CoPdSi2Ge2 (R-3m)

CoPdSi2Ge2 was derived from CoNiSi4 (R-3m; itself made from NiSi2 by substitution) by making a 2 + 2 superlattice of Si and Ge (0001) planes ({111} on the underlying cubic axes), then replacing Ni by Pd.

How was it computed?
We optimised the atoms and lattice with plane-wave PBEsol in VASP, keeping the symmetry. For comparison we relaxed it with the machine-learned potential PET-OMat-S.

Computing times, on virtual CPUs of a shared server
Method | k-points | One run
PBEsol (VASP) | 9×9×9 | 2.9 min on 1 CPU
PET-OMat-S | n/a | under 1 s on 1 CPU
One run is the wall time to compute the 6-atom cell from scratch, at fixed geometry with those k-points, plus any analysis of its bands, orbitals and charges, which differs between methods.

The density of states is a broadened average over interpolated bands, and can be 20% or more from the value at the Fermi level itself. The properties listed below are for a state with no moment on Co.

Where are the atoms?
The crystal is trigonal (R-3m). Its primitive cell in extended XYZ format, in Å:
6
Lattice="3.8846 0 0 -1.9423 3.3642 0 -1.9423 1.1214 6.9012" pbc="T T T"
Ge 0 2.243 5.773
Ge 0 2.243 1.128
Si 1.942 1.121 4.179
Si -1.942 3.364 2.722
Co 0 2.243 3.451
Pd 0 0 0

What does the calculation predict?
Method | Formation energy (eV/atom) | Volume per atom (Å³) | Bulk modulus (GPa) | Density of states at E_F (states/eV per atom)
PBEsol | −0.336 | 15.03 | n/a | 0.26
PET-OMat-S | −0.251 | 15.61 | 118 | n/a

It has no band gap in PBEsol.

What is known of its stability?
At 0 K, PET-OMat-S finds no imaginary vibration in a supercell of 24 atoms.